Computed properties of Ag3Cd3Sn2 (Pmm2)

The starting structure is that of Ag3Sn (Pmmn), with half of the Ag replaced by Cd in one ordered arrangement.

VASP relaxed the cell in PBEsol, with PBE PAW potentials (Ag, Cd, Sn_d), a 450 eV cutoff, Gaussian smearing of 0.1 eV. A copy was also relaxed with the machine-learned potential PET-OMat-S.

Computing times, on virtual CPUs of a shared server
Method | k-points | One run
PBEsol (VASP) | 8×6×6 | 2.2 min on 2 CPUs
rSCAN (VASP) | 8×6×6 | 2.5 min on 8 CPUs
PET-OMat-S | n/a | under 1 s on 1 CPU
One run is the wall time to compute the 8-atom cell from scratch, at fixed geometry with those k-points, plus any analysis of its bands, orbitals and charges, which differs between methods.

The density of states is a broadened average over interpolated bands, and can be 20% or more from the value at the Fermi level itself. The k-mesh alone can make changes of about 3% in the density of states, so its trend here is hardly resolved.

Property | Method and value
Formation energy (eV/atom) | PBEsol gives 0.024, PET-OMat-S gives 0.021
Bulk modulus (GPa) | PBEsol gives 68, PET-OMat-S gives 51
Density of states within 0.4 eV of E_F (states/eV per atom) | PBEsol gives 0.33
Shear modulus (GPa) | PBEsol gives 12, PET-OMat-S gives 9

At 0 K, PBEsol finds no imaginary vibration at the zone centre, though PET-OMat-S finds a vibration that is very soft or unstable. In PBEsol it is unstable against its elements.

The crystal is orthorhombic (Pmm2). Its primitive cell in extended XYZ format, in Å:
8
Lattice="4.616 0 0 0 5.9512 0 0 0 6.0176" pbc="T T T"
Ag 2.308 0 4.324
Ag 2.308 1.424 0.941
Ag 2.308 4.528 0.941
Cd 0 2.976 1.66
Cd 0 1.486 5.14
Cd 0 4.466 5.14
Sn 0 0 2.25
Sn 2.308 2.976 3.675